Re2MoS5Te (Cm)

Re2MoS5Te was built from W3S5Te (Cm; itself made from WS2 by substitution) by replacing W by Mo, then replacing 66.7% of the Mo by Re in an ordered pattern.

r2SCAN+D3(BJ): meta-GGA DFT (our DFT code), gave the structure
rVV10: plane-wave DFT (our DFT code), relaxed for itself
revTPSS: meta-GGA DFT (VASP), at the r2SCAN+D3(BJ) geometry
HSE06+D3(BJ): hybrid DFT (our DFT code), relaxed for itself

Computing times, on virtual CPUs of a shared AMD EPYC server
Method | k-points | One run
r2SCAN+D3(BJ) (our DFT code) | 7×7×5 | 1.8 min on 1 CPU
rVV10 (our DFT code) | 7×7×5 | 64 s on 1 CPU
revTPSS (VASP) | 7×7×5 | not given
HSE06+D3(BJ) (our DFT code) | 7×7×5 | 92 s on 6 CPUs
One run is the wall time to compute the 9-atom cell from scratch, at fixed geometry with those k-points, plus any analysis of its bands, orbitals and charges, which differs between methods.

The formation energy's elemental references include the S8 molecule. HSE06+D3(BJ) (our DFT code): In tests on layered crystals, this functional made a layer's own lattice about 1% too small, and put the layers about 3% too close. The density of states is a broadened average over interpolated bands, and can be 20% or more from the value at the Fermi level itself.

Method | Formation energy (eV/atom) | Volume per atom (Å³) | Density of states within 0.4 eV of E_F (states/eV per atom)
r2SCAN+D3(BJ) | −0.552 | 19.15 | 0.39
rVV10 | −0.469 | 19.71 | 0.53
revTPSS | n/a | n/a | 0.44
HSE06+D3(BJ) | −0.574 | 17.75 | n/a

It has no band gap in r2SCAN+D3(BJ), and the states at the Fermi level are mainly Re d, S p and Mo d.

At 0 K, r2SCAN+D3(BJ) finds no imaginary vibration at the zone centre, though rVV10 finds it unstable against strain.

The crystal is monoclinic (Cm). Its primitive cell in POSCAR format:
Re2MoS5Te
1.0
2.7563 -4.9049 0.0214
2.7563 4.9049 0.0214
-1.788 0 6.3606
S Te Mo Re
5 1 1 2
Direct
0.718 0.718 0.2121
0.9317 0.2536 0.7585
0.0882 0.4173 0.2555
0.2536 0.9317 0.7585
0.4173 0.0882 0.2555
0.5672 0.5672 0.7214
0.0211 0.0211 0.0093
0.3098 0.687 0.0055
0.687 0.3098 0.0055